Relaxed structures: La2PtCu3Al4

In La2PtCu3Al4, one Al atom in 12 (site 2 of 3) was replaced by Sn, Hg or Pb. All runs used one cell of 30 atoms, in which the atoms and the lattice relaxed.

La2PtCu3Al4 (C222), relaxed in r2SCAN:
{"group": "C222", "cell": {"a": 6.026, "b": 6.064, "c": 10.329}, "sites": [["Al", "2c", 0, 0.5, 0.5], ["Al", "2d", 0, 0, 0.5], ["Al", "4k", 0.25, 0.25, 0.8736], ["Cu", "2b", 0, 0.5, 0], ["Cu", "4k", 0.25, 0.25, 0.6293], ["La", "4k", 0.25, 0.25, 0.2505], ["Pt", "2a", 0, 0, 0]]}

La2PtCu3Al4 (C222), relaxed in PBEsol:
{"group": "C222", "cell": {"a": 5.986, "b": 6.03, "c": 10.189}, "sites": [["Al", "2c", 0, 0.5, 0.5], ["Al", "2d", 0, 0, 0.5], ["Al", "4k", 0.25, 0.25, 0.8707], ["Cu", "2b", 0, 0.5, 0], ["Cu", "4k", 0.25, 0.25, 0.6287], ["La", "4k", 0.25, 0.25, 0.2493], ["Pt", "2a", 0, 0, 0]]}

La2PtCu3Al4 (C222), relaxed in r2SCAN+rVV10:
{"group": "C222", "cell": {"a": 6.011, "b": 6.04, "c": 10.29}, "sites": [["Al", "2c", 0, 0.5, 0.5], ["Al", "2d", 0, 0, 0.5], ["Al", "4k", 0.25, 0.25, 0.873], ["Cu", "2b", 0, 0.5, 0], ["Cu", "4k", 0.25, 0.25, 0.6294], ["La", "4k", 0.25, 0.25, 0.2505], ["Pt", "2a", 0, 0, 0]]}

La2PtCu3Al4 (C222), relaxed in HSE06:
{"group": "C222", "cell": {"a": 6.048, "b": 6.084, "c": 10.361}, "sites": [["Al", "2c", 0, 0.5, 0.5], ["Al", "2d", 0, 0, 0.5], ["Al", "4k", 0.25, 0.25, 0.8742], ["Cu", "2b", 0, 0.5, 0], ["Cu", "4k", 0.25, 0.25, 0.6293], ["La", "4k", 0.25, 0.25, 0.2495], ["Pt", "2a", 0, 0, 0]]}

Sn substituting for Al (site 2 of 3) in La2PtCu3Al4 (C222), 1 in 12, relaxed in r2SCAN:
{"group": "C222", "cell": {"a": 6.06, "b": 18.255, "c": 10.359}, "sites": [["Al", "2c", 0, 0.5, 0.5], ["Al", "4h", 0, 0.1695, 0.5], ["Al", "4h", 0, 0.3325, 0.5], ["Al", "4k", 0.25, 0.25, 0.1266], ["Al", "8l", 0.2492, 0.4162, 0.877], ["Cu", "2b", 0, 0.5, 0], ["Cu", "4g", 0, 0.1679, 0], ["Cu", "4k", 0.25, 0.25, 0.3693], ["Cu", "8l", 0.2413, 0.4135, 0.6338], ["La", "4k", 0.25, 0.25, 0.7511], ["La", "8l", 0.2495, 0.4163, 0.2466], ["Pt", "2a", 0, 0, 0], ["Pt", "4g", 0, 0.332, 0], ["Sn", "2d", 0, 0, 0.5]]}

Sn substituting for Al (site 2 of 3) in La2PtCu3Al4 (C222), 1 in 12, relaxed in PBEsol:
{"group": "C222", "cell": {"a": 6.006, "b": 18.128, "c": 10.258}, "sites": [["Al", "2c", 0, 0.5, 0.5], ["Al", "4h", 0, 0.1686, 0.5], ["Al", "4h", 0, 0.3331, 0.5], ["Al", "4k", 0.25, 0.25, 0.1317], ["Al", "8l", 0.2486, 0.4156, 0.875], ["Cu", "2b", 0, 0.5, 0], ["Cu", "4g", 0, 0.1689, 0], ["Cu", "4k", 0.25, 0.25, 0.3713], ["Cu", "8l", 0.2414, 0.4137, 0.634], ["La", "4k", 0.25, 0.25, 0.7501], ["La", "8l", 0.25, 0.4167, 0.2452], ["Pt", "2a", 0, 0, 0], ["Pt", "4g", 0, 0.3308, 0], ["Sn", "2d", 0, 0, 0.5]]}

Sn substituting for Al (site 2 of 3) in La2PtCu3Al4 (C222), 1 in 12, relaxed in r2SCAN+rVV10:
{"group": "C222", "cell": {"a": 6.028, "b": 18.181, "c": 10.344}, "sites": [["Al", "2c", 0, 0.5, 0.5], ["Al", "4h", 0, 0.1694, 0.5], ["Al", "4h", 0, 0.3326, 0.5], ["Al", "4k", 0.25, 0.25, 0.1278], ["Al", "8l", 0.2489, 0.4162, 0.8761], ["Cu", "2b", 0, 0.5, 0], ["Cu", "4g", 0, 0.1678, 0], ["Cu", "4k", 0.25, 0.25, 0.3694], ["Cu", "8l", 0.2414, 0.4136, 0.6339], ["La", "4k", 0.25, 0.25, 0.7506], ["La", "8l", 0.2497, 0.4163, 0.2469], ["Pt", "2a", 0, 0, 0], ["Pt", "4g", 0, 0.3319, 0], ["Sn", "2d", 0, 0, 0.5]]}

Sn substituting for Al (site 2 of 3) in La2PtCu3Al4 (C222), 1 in 12, relaxed in HSE06:
{"group": "C222", "cell": {"a": 6.083, "b": 18.314, "c": 10.391}, "sites": [["Al", "2c", 0, 0.5, 0.5], ["Al", "4h", 0, 0.1692, 0.5], ["Al", "4h", 0, 0.3328, 0.5], ["Al", "4k", 0.25, 0.25, 0.1267], ["Al", "8l", 0.2488, 0.416, 0.8784], ["Cu", "2b", 0, 0.5, 0], ["Cu", "4g", 0, 0.1683, 0], ["Cu", "4k", 0.25, 0.25, 0.3698], ["Cu", "8l", 0.2413, 0.4137, 0.6343], ["La", "4k", 0.25, 0.25, 0.7513], ["La", "8l", 0.2496, 0.0835, 0.2457], ["Pt", "2a", 0, 0, 0], ["Pt", "4g", 0, 0.3315, 0], ["Sn", "2d", 0, 0, 0.5]]}

Hg substituting for Al (site 2 of 3) in La2PtCu3Al4 (C222), 1 in 12, relaxed in r2SCAN:
{"group": "C222", "cell": {"a": 5.999, "b": 18.57, "c": 10.279}, "sites": [["Al", "2c", 0, 0.5, 0.5], ["Al", "4h", 0, 0.1733, 0.5], ["Al", "4h", 0, 0.3256, 0.5], ["Al", "4k", 0.25, 0.25, 0.1099], ["Al", "8l", 0.2483, 0.0794, 0.8691], ["Cu", "2b", 0, 0.5, 0], ["Cu", "4g", 0, 0.158, 0], ["Cu", "4k", 0.25, 0.25, 0.3588], ["Cu", "8l", 0.236, 0.4101, 0.6275], ["Hg", "2d", 0, 0, 0.5], ["La", "4k", 0.25, 0.25, 0.7615], ["La", "8l", 0.2493, 0.4144, 0.253], ["Pt", "2a", 0, 0, 0], ["Pt", "4g", 0, 0.3407, 0]]}

Hg substituting for Al (site 2 of 3) in La2PtCu3Al4 (C222), 1 in 12, relaxed in PBEsol:
{"group": "C222", "cell": {"a": 5.941, "b": 18.485, "c": 10.158}, "sites": [["Al", "2c", 0, 0.5, 0.5], ["Al", "4h", 0, 0.1736, 0.5], ["Al", "4h", 0, 0.3246, 0.5], ["Al", "4k", 0.25, 0.25, 0.1084], ["Al", "8l", 0.2484, 0.0781, 0.8644], ["Cu", "2b", 0, 0.5, 0], ["Cu", "4g", 0, 0.1557, 0], ["Cu", "4k", 0.25, 0.25, 0.3562], ["Cu", "8l", 0.2359, 0.4096, 0.6252], ["Hg", "2d", 0, 0, 0.5], ["La", "4k", 0.25, 0.25, 0.7647], ["La", "8l", 0.2496, 0.4137, 0.2534], ["Pt", "2a", 0, 0, 0], ["Pt", "4g", 0, 0.3429, 0]]}

Hg substituting for Al (site 2 of 3) in La2PtCu3Al4 (C222), 1 in 12, relaxed in r2SCAN+rVV10:
{"group": "C222", "cell": {"a": 5.962, "b": 18.521, "c": 10.255}, "sites": [["Al", "2c", 0, 0.5, 0.5], ["Al", "4h", 0, 0.1735, 0.5], ["Al", "4h", 0, 0.3253, 0.5], ["Al", "4k", 0.25, 0.25, 0.109], ["Al", "8l", 0.2483, 0.0789, 0.8675], ["Cu", "2b", 0, 0.5, 0], ["Cu", "4g", 0, 0.1571, 0], ["Cu", "4k", 0.25, 0.25, 0.3577], ["Cu", "8l", 0.2362, 0.41, 0.6269], ["Hg", "2d", 0, 0, 0.5], ["La", "4k", 0.25, 0.25, 0.7622], ["La", "8l", 0.2496, 0.4142, 0.2537], ["Pt", "2a", 0, 0, 0], ["Pt", "4g", 0, 0.3416, 0]]}

Hg substituting for Al (site 2 of 3) in La2PtCu3Al4 (C222), 1 in 12, relaxed in HSE06:
{"group": "C222", "cell": {"a": 5.996, "b": 18.763, "c": 10.289}, "sites": [["Al", "2c", 0, 0.5, 0.5], ["Al", "4h", 0, 0.1746, 0.5], ["Al", "4h", 0, 0.324, 0.5], ["Al", "4k", 0.25, 0.25, 0.1037], ["Al", "8l", 0.248, 0.0781, 0.868], ["Cu", "2b", 0, 0.5, 0], ["Cu", "4g", 0, 0.1552, 0], ["Cu", "4k", 0.25, 0.25, 0.3547], ["Cu", "8l", 0.2358, 0.4093, 0.6254], ["Hg", "2d", 0, 0, 0.5], ["La", "4k", 0.25, 0.25, 0.7648], ["La", "8l", 0.249, 0.4139, 0.2525], ["Pt", "2a", 0, 0, 0], ["Pt", "4g", 0, 0.3428, 0]]}

Pb substituting for Al (site 2 of 3) in La2PtCu3Al4 (C222), 1 in 12, relaxed in r2SCAN:
{"group": "C222", "cell": {"a": 6.099, "b": 18.311, "c": 10.337}, "sites": [["Al", "2c", 0, 0.5, 0.5], ["Al", "4h", 0, 0.1711, 0.5], ["Al", "4h", 0, 0.3315, 0.5], ["Al", "4k", 0.25, 0.25, 0.1245], ["Al", "8l", 0.2495, 0.4165, 0.8782], ["Cu", "2b", 0, 0.5, 0], ["Cu", "4g", 0, 0.1675, 0], ["Cu", "4k", 0.25, 0.25, 0.3679], ["Cu", "8l", 0.2364, 0.4117, 0.6355], ["La", "4k", 0.25, 0.25, 0.7532], ["La", "8l", 0.2492, 0.4158, 0.2452], ["Pb", "2d", 0, 0, 0.5], ["Pt", "2a", 0, 0, 0], ["Pt", "4g", 0, 0.3325, 0]]}

Pb substituting for Al (site 2 of 3) in La2PtCu3Al4 (C222), 1 in 12, relaxed in PBEsol:
{"group": "C222", "cell": {"a": 6.036, "b": 18.179, "c": 10.248}, "sites": [["Al", "2c", 0, 0.5, 0.5], ["Al", "4h", 0, 0.17, 0.5], ["Al", "4h", 0, 0.3321, 0.5], ["Al", "4k", 0.25, 0.25, 0.13], ["Al", "8l", 0.249, 0.4159, 0.8761], ["Cu", "2b", 0, 0.5, 0], ["Cu", "4g", 0, 0.1687, 0], ["Cu", "4k", 0.25, 0.25, 0.3699], ["Cu", "8l", 0.2366, 0.4118, 0.6358], ["La", "4k", 0.25, 0.25, 0.7521], ["La", "8l", 0.2495, 0.4162, 0.2438], ["Pb", "2d", 0, 0, 0.5], ["Pt", "2a", 0, 0, 0], ["Pt", "4g", 0, 0.3312, 0]]}

Pb substituting for Al (site 2 of 3) in La2PtCu3Al4 (C222), 1 in 12, relaxed in r2SCAN+rVV10:
{"group": "C222", "cell": {"a": 6.057, "b": 18.232, "c": 10.334}, "sites": [["Al", "2c", 0, 0.5, 0.5], ["Al", "4h", 0, 0.1709, 0.5], ["Al", "4h", 0, 0.3317, 0.5], ["Al", "4k", 0.25, 0.25, 0.1263], ["Al", "8l", 0.2493, 0.4164, 0.8771], ["Cu", "2b", 0, 0.5, 0], ["Cu", "4g", 0, 0.1677, 0], ["Cu", "4k", 0.25, 0.25, 0.3681], ["Cu", "8l", 0.2366, 0.4118, 0.6357], ["La", "4k", 0.25, 0.25, 0.7525], ["La", "8l", 0.2495, 0.4159, 0.2456], ["Pb", "2d", 0, 0, 0.5], ["Pt", "2a", 0, 0, 0], ["Pt", "4g", 0, 0.3322, 0]]}

Pb substituting for Al (site 2 of 3) in La2PtCu3Al4 (C222), 1 in 12, relaxed in HSE06:
{"group": "C222", "cell": {"a": 6.145, "b": 18.371, "c": 10.343}, "sites": [["Al", "2c", 0, 0.5, 0.5], ["Al", "4h", 0, 0.1709, 0.5], ["Al", "4h", 0, 0.3317, 0.5], ["Al", "4k", 0.25, 0.25, 0.1231], ["Al", "8l", 0.2493, 0.4165, 0.8803], ["Cu", "2b", 0, 0.5, 0], ["Cu", "4g", 0, 0.1678, 0], ["Cu", "4k", 0.25, 0.25, 0.3677], ["Cu", "8l", 0.2366, 0.4119, 0.636], ["La", "4k", 0.25, 0.25, 0.7546], ["La", "8l", 0.2499, 0.084, 0.244], ["Pb", "2d", 0, 0, 0.5], ["Pt", "2a", 0, 0, 0], ["Pt", "4g", 0, 0.3323, 0]]}
